Relaxed structures: LaAu2Si2

One point defect at a time was put into LaAu2Si2: Si-on-Au antisite; La-on-Au antisite. The perfect cell has 25 atoms. Its lattice was held, and the atoms relaxed.

A neutral Si-on-Au antisite in LaAu2Si2 (I4/mmm), 25-atom cell, relaxed in PBE (VASP):
{"group": "I-4", "cell": {"a": 9.825, "c": 10.264}, "sites": [["Au", "2d", 0, 0.5, 0.75], ["Au", "8g", 0.0991, 0.7992, 0.7496], ["Au", "8g", 0.0996, 0.7962, 0.2521], ["La", "2a", 0, 0, 0], ["La", "8g", 0.0996, 0.3002, 0.5004], ["Si", "2c", 0, 0.5, 0.25], ["Si", "4e", 0, 0, 0.3842], ["Si", "8g", 0.0985, 0.2997, 0.1164], ["Si", "8g", 0.0988, 0.3005, 0.8848]]}

A neutral La-on-Au antisite in LaAu2Si2 (I4/mmm), 25-atom cell, relaxed in PBE (VASP):
{"group": "I-4", "cell": {"a": 9.825, "c": 10.264}, "sites": [["Au", "2d", 0, 0.5, 0.75], ["Au", "8g", 0.0881, 0.8022, 0.7489], ["Au", "8g", 0.0985, 0.7994, 0.2535], ["La", "2a", 0, 0, 0], ["La", "2c", 0, 0.5, 0.25], ["La", "8g", 0.0995, 0.3007, 0.5039], ["Si", "4e", 0, 0, 0.3874], ["Si", "8g", 0.1077, 0.3003, 0.8773], ["Si", "8g", 0.1101, 0.2807, 0.1043]]}
